Relaxed structures: WMo3N4

Biaxial strain was applied to WMo3N4 in the (010) plane. Positive strain is tensile. Indices refer to the conventional cell of the ordered crystal (P2/m). On the hexagonal axes of the simpler crystal in which Mo and W aren't told apart, (010) is of the type {11-20}. The atoms and the rest of the lattice relaxed, so that the only stress is the imposed one.

WMo3N4 (P2/m), -1.2% biaxial strain in the (010) plane, relaxed in r2SCAN:
{"group": "P2/m", "cell": {"a": 4.866, "b": 2.874, "c": 5.628, "beta": 90.02}, "sites": [["Mo", "1a", 0, 0, 0], ["Mo", "1e", 0.5, 0.5, 0], ["Mo", "1h", 0.5, 0.5, 0.5], ["N", "2m", 0.3337, 0, 0.7495], ["N", "2n", 0.161, 0.5, 0.252], ["W", "1c", 0, 0, 0.5]]}

WMo3N4 (P2/m), -1.2% biaxial strain in the (010) plane, relaxed in PBEsol:
{"group": "P2/m", "cell": {"a": 4.839, "b": 2.859, "c": 5.595, "beta": 90.01}, "sites": [["Mo", "1a", 0, 0, 0], ["Mo", "1e", 0.5, 0.5, 0], ["Mo", "1h", 0.5, 0.5, 0.5], ["N", "2m", 0.3344, 0, 0.7498], ["N", "2n", 0.1615, 0.5, 0.2514], ["W", "1c", 0, 0, 0.5]]}

WMo3N4 (P2/m), +1.2% biaxial strain in the (010) plane, relaxed in r2SCAN:
{"group": "P2/m", "cell": {"a": 4.985, "b": 2.822, "c": 5.764, "beta": 90.02}, "sites": [["Mo", "1a", 0, 0, 0], ["Mo", "1e", 0.5, 0.5, 0], ["Mo", "1h", 0.5, 0.5, 0.5], ["N", "2m", 0.3279, 0, 0.7491], ["N", "2n", 0.1663, 0.5, 0.2523], ["W", "1c", 0, 0, 0.5]]}

WMo3N4 (P2/m), +1.2% biaxial strain in the (010) plane, relaxed in PBEsol:
{"group": "P2/m", "cell": {"a": 4.956, "b": 2.807, "c": 5.731, "beta": 90.01}, "sites": [["Mo", "1a", 0, 0, 0], ["Mo", "1e", 0.5, 0.5, 0], ["Mo", "1h", 0.5, 0.5, 0.5], ["N", "2m", 0.3285, 0, 0.7495], ["N", "2n", 0.1668, 0.5, 0.2516], ["W", "1c", 0, 0, 0.5]]}

WMo3N4 (P2/m), +2.4% biaxial strain in the (010) plane, relaxed in r2SCAN:
{"group": "P2/m", "cell": {"a": 5.044, "b": 2.8, "c": 5.833, "beta": 90.02}, "sites": [["Mo", "1a", 0, 0, 0], ["Mo", "1e", 0.5, 0.5, 0], ["Mo", "1h", 0.5, 0.5, 0.5], ["N", "2m", 0.3254, 0, 0.749], ["N", "2n", 0.1686, 0.5, 0.2525], ["W", "1c", 0, 0, 0.5]]}

WMo3N4 (P2/m), +2.4% biaxial strain in the (010) plane, relaxed in PBEsol:
{"group": "P2/m", "cell": {"a": 5.015, "b": 2.785, "c": 5.799, "beta": 90.01}, "sites": [["Mo", "1a", 0, 0, 0], ["Mo", "1e", 0.5, 0.5, 0], ["Mo", "1h", 0.5, 0.5, 0.5], ["N", "2m", 0.326, 0, 0.7494], ["N", "2n", 0.1691, 0.5, 0.2517], ["W", "1c", 0, 0, 0.5]]}

WMo3N4 (P2/m), +2.4% biaxial strain in the (010) plane, other dimensions held, relaxed in r2SCAN:
{"group": "P2/m", "cell": {"a": 5.044, "b": 2.847, "c": 5.833, "beta": 90.02}, "sites": [["Mo", "1a", 0, 0, 0], ["Mo", "1e", 0.5, 0.5, 0], ["Mo", "1h", 0.5, 0.5, 0.5], ["N", "2m", 0.3273, 0, 0.7488], ["N", "2n", 0.1661, 0.5, 0.2529], ["W", "1c", 0, 0, 0.5]]}

WMo3N4 (P2/m), +2.4% biaxial strain in the (010) plane, other dimensions held, relaxed in PBEsol:
{"group": "P2/m", "cell": {"a": 5.015, "b": 2.832, "c": 5.799, "beta": 90.01}, "sites": [["Mo", "1a", 0, 0, 0], ["Mo", "1e", 0.5, 0.5, 0], ["Mo", "1h", 0.5, 0.5, 0.5], ["N", "2m", 0.328, 0, 0.7493], ["N", "2n", 0.1667, 0.5, 0.252], ["W", "1c", 0, 0, 0.5]]}
